Relaxed structures: Li4Sr4As3P

Hydrostatic pressure was applied to Li4Sr4As3P. The atoms and the lattice relaxed at each pressure.

Li4Sr4As3P (Pm), relaxed in HSE06 (VASP):
{"group": "Pm", "cell": {"a": 7.575, "b": 4.469, "c": 8.057, "beta": 90.17}, "sites": [["As", "1a", 0.2767, 0, 0.5969], ["As", "1b", 0.2228, 0.5, 0.0945], ["As", "1b", 0.7233, 0.5, 0.4045], ["Li", "1a", 0.1465, 0, 0.9314], ["Li", "1a", 0.6565, 0, 0.572], ["Li", "1b", 0.3467, 0.5, 0.4317], ["Li", "1b", 0.846, 0.5, 0.0644], ["P", "1a", 0.7771, 0, 0.9044], ["Sr", "1a", 0.0078, 0, 0.2965], ["Sr", "1a", 0.5099, 0, 0.2], ["Sr", "1b", 0.4953, 0.5, 0.7978], ["Sr", "1b", 0.9913, 0.5, 0.7058]]}

Li4Sr4As3P (Pm), relaxed in r2SCAN (VASP):
{"group": "Pm", "cell": {"a": 7.588, "b": 4.487, "c": 8.047, "beta": 90.16}, "sites": [["As", "1a", 0.2769, 0, 0.5962], ["As", "1b", 0.223, 0.5, 0.094], ["As", "1b", 0.7233, 0.5, 0.405], ["Li", "1a", 0.1478, 0, 0.93], ["Li", "1a", 0.6541, 0, 0.5743], ["Li", "1b", 0.3468, 0.5, 0.4293], ["Li", "1b", 0.8461, 0.5, 0.0662], ["P", "1a", 0.7772, 0, 0.9048], ["Sr", "1a", 0.0077, 0, 0.2963], ["Sr", "1a", 0.5104, 0, 0.2003], ["Sr", "1b", 0.4953, 0.5, 0.7975], ["Sr", "1b", 0.9915, 0.5, 0.706]]}

Li4Sr4As3P (Pm), relaxed in BEEF-vdW (VASP):
{"group": "Pm", "cell": {"a": 7.623, "b": 4.492, "c": 8.117, "beta": 90.16}, "sites": [["As", "1a", 0.2771, 0, 0.5972], ["As", "1b", 0.2227, 0.5, 0.0945], ["As", "1b", 0.723, 0.5, 0.4042], ["Li", "1a", 0.1458, 0, 0.9318], ["Li", "1a", 0.6544, 0, 0.5715], ["Li", "1b", 0.3472, 0.5, 0.4318], ["Li", "1b", 0.8465, 0.5, 0.0647], ["P", "1a", 0.7776, 0, 0.9043], ["Sr", "1a", 0.0088, 0, 0.2975], ["Sr", "1a", 0.5112, 0, 0.1983], ["Sr", "1b", 0.4953, 0.5, 0.7986], ["Sr", "1b", 0.9903, 0.5, 0.7056]]}

Li4Sr4As3P (Pm), at 1 GPa, relaxed in HSE06 (VASP):
{"group": "Pm", "cell": {"a": 7.53, "b": 4.452, "c": 7.947, "beta": 90.15}, "sites": [["As", "1a", 0.2776, 0, 0.5961], ["As", "1b", 0.2223, 0.5, 0.094], ["As", "1b", 0.7224, 0.5, 0.4054], ["Li", "1a", 0.1507, 0, 0.9293], ["Li", "1a", 0.6564, 0, 0.5733], ["Li", "1b", 0.3441, 0.5, 0.4288], ["Li", "1b", 0.844, 0.5, 0.067], ["P", "1a", 0.778, 0, 0.9055], ["Sr", "1a", 0.0062, 0, 0.2952], ["Sr", "1a", 0.5086, 0, 0.2013], ["Sr", "1b", 0.4971, 0.5, 0.7965], ["Sr", "1b", 0.9926, 0.5, 0.7075]]}

Li4Sr4As3P (Pm), at 1 GPa, relaxed in PBEsol (VASP):
{"group": "Pm", "cell": {"a": 7.461, "b": 4.438, "c": 7.859, "beta": 90.15}, "sites": [["As", "1a", 0.2785, 0, 0.5964], ["As", "1b", 0.2212, 0.5, 0.0942], ["As", "1b", 0.7213, 0.5, 0.4049], ["Li", "1a", 0.1504, 0, 0.9267], ["Li", "1a", 0.657, 0, 0.5764], ["Li", "1b", 0.3448, 0.5, 0.4271], ["Li", "1b", 0.8438, 0.5, 0.0691], ["P", "1a", 0.779, 0, 0.9051], ["Sr", "1a", 0.0059, 0, 0.2954], ["Sr", "1a", 0.5084, 0, 0.2007], ["Sr", "1b", 0.4971, 0.5, 0.7972], ["Sr", "1b", 0.9925, 0.5, 0.7068]]}

Li4Sr4As3P (Pm), at 1 GPa, relaxed in BEEF-vdW (VASP):
{"group": "Pm", "cell": {"a": 7.572, "b": 4.475, "c": 7.996, "beta": 90.16}, "sites": [["As", "1a", 0.278, 0, 0.5965], ["As", "1b", 0.2217, 0.5, 0.0937], ["As", "1b", 0.7218, 0.5, 0.4053], ["Li", "1a", 0.1485, 0, 0.9277], ["Li", "1a", 0.6555, 0, 0.5751], ["Li", "1b", 0.3453, 0.5, 0.4296], ["Li", "1b", 0.8458, 0.5, 0.0665], ["P", "1a", 0.7786, 0, 0.9053], ["Sr", "1a", 0.0069, 0, 0.2957], ["Sr", "1a", 0.5096, 0, 0.2001], ["Sr", "1b", 0.4969, 0.5, 0.798], ["Sr", "1b", 0.9915, 0.5, 0.7065]]}

Li4Sr4As3P (Pm), at 2 GPa, relaxed in HSE06 (VASP):
{"group": "Pm", "cell": {"a": 7.492, "b": 4.438, "c": 7.845, "beta": 90.15}, "sites": [["As", "1a", 0.2786, 0, 0.595], ["As", "1b", 0.2217, 0.5, 0.0931], ["As", "1b", 0.7218, 0.5, 0.406], ["Li", "1a", 0.1527, 0, 0.9278], ["Li", "1a", 0.659, 0, 0.576], ["Li", "1b", 0.3419, 0.5, 0.4267], ["Li", "1b", 0.8407, 0.5, 0.0694], ["P", "1a", 0.779, 0, 0.9062], ["Sr", "1a", 0.0048, 0, 0.2936], ["Sr", "1a", 0.5074, 0, 0.2025], ["Sr", "1b", 0.4984, 0.5, 0.795], ["Sr", "1b", 0.9941, 0.5, 0.7087]]}

Li4Sr4As3P (Pm), at 2 GPa, relaxed in PBEsol (VASP):
{"group": "Pm", "cell": {"a": 7.415, "b": 4.42, "c": 7.778, "beta": 90.16}, "sites": [["As", "1a", 0.2794, 0, 0.5957], ["As", "1b", 0.2203, 0.5, 0.0937], ["As", "1b", 0.7205, 0.5, 0.4054], ["Li", "1a", 0.1513, 0, 0.9255], ["Li", "1a", 0.6579, 0, 0.5777], ["Li", "1b", 0.3439, 0.5, 0.4259], ["Li", "1b", 0.843, 0.5, 0.0703], ["P", "1a", 0.7799, 0, 0.9057], ["Sr", "1a", 0.0047, 0, 0.2946], ["Sr", "1a", 0.5072, 0, 0.2014], ["Sr", "1b", 0.4982, 0.5, 0.7967], ["Sr", "1b", 0.9936, 0.5, 0.7074]]}

Li4Sr4As3P (Pm), at 2 GPa, relaxed in r2SCAN (VASP):
{"group": "Pm", "cell": {"a": 7.491, "b": 4.448, "c": 7.866, "beta": 90.12}, "sites": [["As", "1a", 0.2789, 0, 0.595], ["As", "1b", 0.2214, 0.5, 0.0929], ["As", "1b", 0.7218, 0.5, 0.4063], ["Li", "1a", 0.15, 0, 0.9269], ["Li", "1a", 0.6558, 0, 0.5748], ["Li", "1b", 0.3447, 0.5, 0.4259], ["Li", "1b", 0.8433, 0.5, 0.0708], ["P", "1a", 0.7791, 0, 0.9068], ["Sr", "1a", 0.0054, 0, 0.2948], ["Sr", "1a", 0.5076, 0, 0.2018], ["Sr", "1b", 0.4982, 0.5, 0.7959], ["Sr", "1b", 0.9938, 0.5, 0.7083]]}

Li4Sr4As3P (Pm), at 2 GPa, relaxed in BEEF-vdW (VASP):
{"group": "Pm", "cell": {"a": 7.519, "b": 4.455, "c": 7.909, "beta": 90.18}, "sites": [["As", "1a", 0.279, 0, 0.5958], ["As", "1b", 0.2208, 0.5, 0.0933], ["As", "1b", 0.7209, 0.5, 0.4056], ["Li", "1a", 0.1486, 0, 0.9273], ["Li", "1a", 0.6557, 0, 0.5769], ["Li", "1b", 0.3457, 0.5, 0.4288], ["Li", "1b", 0.845, 0.5, 0.0672], ["P", "1a", 0.7795, 0, 0.9055], ["Sr", "1a", 0.0055, 0, 0.295], ["Sr", "1a", 0.5083, 0, 0.2005], ["Sr", "1b", 0.498, 0.5, 0.7975], ["Sr", "1b", 0.9929, 0.5, 0.7066]]}

Li4Sr4As3P (Pm), at 3 GPa, relaxed in HSE06 (VASP):
{"group": "Pm", "cell": {"a": 7.443, "b": 4.42, "c": 7.777, "beta": 90.16}, "sites": [["As", "1a", 0.279, 0, 0.5948], ["As", "1b", 0.2205, 0.5, 0.0929], ["As", "1b", 0.7206, 0.5, 0.4064], ["Li", "1a", 0.1529, 0, 0.9256], ["Li", "1a", 0.6597, 0, 0.5773], ["Li", "1b", 0.3418, 0.5, 0.4261], ["Li", "1b", 0.8426, 0.5, 0.07], ["P", "1a", 0.7796, 0, 0.9067], ["Sr", "1a", 0.0036, 0, 0.2932], ["Sr", "1a", 0.5062, 0, 0.203], ["Sr", "1b", 0.499, 0.5, 0.7954], ["Sr", "1b", 0.9945, 0.5, 0.7086]]}

Li4Sr4As3P (Pm), at 3 GPa, relaxed in PBEsol (VASP):
{"group": "Pm", "cell": {"a": 7.373, "b": 4.402, "c": 7.707, "beta": 90.16}, "sites": [["As", "1a", 0.2802, 0, 0.5953], ["As", "1b", 0.2195, 0.5, 0.0934], ["As", "1b", 0.7196, 0.5, 0.4058], ["Li", "1a", 0.1519, 0, 0.9246], ["Li", "1a", 0.6585, 0, 0.5786], ["Li", "1b", 0.3433, 0.5, 0.425], ["Li", "1b", 0.8425, 0.5, 0.0712], ["P", "1a", 0.7808, 0, 0.9061], ["Sr", "1a", 0.0036, 0, 0.2941], ["Sr", "1a", 0.5062, 0, 0.2018], ["Sr", "1b", 0.4992, 0.5, 0.7964], ["Sr", "1b", 0.9945, 0.5, 0.7077]]}

Li4Sr4As3P (Pm), at 3 GPa, relaxed in r2SCAN (VASP):
{"group": "Pm", "cell": {"a": 7.45, "b": 4.429, "c": 7.797, "beta": 90.16}, "sites": [["As", "1a", 0.2791, 0, 0.5946], ["As", "1b", 0.2204, 0.5, 0.0927], ["As", "1b", 0.7207, 0.5, 0.4062], ["Li", "1a", 0.1501, 0, 0.9268], ["Li", "1a", 0.6575, 0, 0.5767], ["Li", "1b", 0.3443, 0.5, 0.4269], ["Li", "1b", 0.8448, 0.5, 0.0701], ["P", "1a", 0.7796, 0, 0.9065], ["Sr", "1a", 0.0039, 0, 0.2939], ["Sr", "1a", 0.5062, 0, 0.2021], ["Sr", "1b", 0.4989, 0.5, 0.7958], ["Sr", "1b", 0.9945, 0.5, 0.7078]]}

Li4Sr4As3P (Pm), at 3 GPa, relaxed in BEEF-vdW (VASP):
{"group": "Pm", "cell": {"a": 7.475, "b": 4.437, "c": 7.826, "beta": 90.19}, "sites": [["As", "1a", 0.2799, 0, 0.5954], ["As", "1b", 0.2202, 0.5, 0.0932], ["As", "1b", 0.7201, 0.5, 0.4062], ["Li", "1a", 0.15, 0, 0.9264], ["Li", "1a", 0.6559, 0, 0.5777], ["Li", "1b", 0.3441, 0.5, 0.4263], ["Li", "1b", 0.8446, 0.5, 0.0683], ["P", "1a", 0.7805, 0, 0.9063], ["Sr", "1a", 0.0041, 0, 0.2947], ["Sr", "1a", 0.5074, 0, 0.2011], ["Sr", "1b", 0.4991, 0.5, 0.797], ["Sr", "1b", 0.9941, 0.5, 0.7075]]}
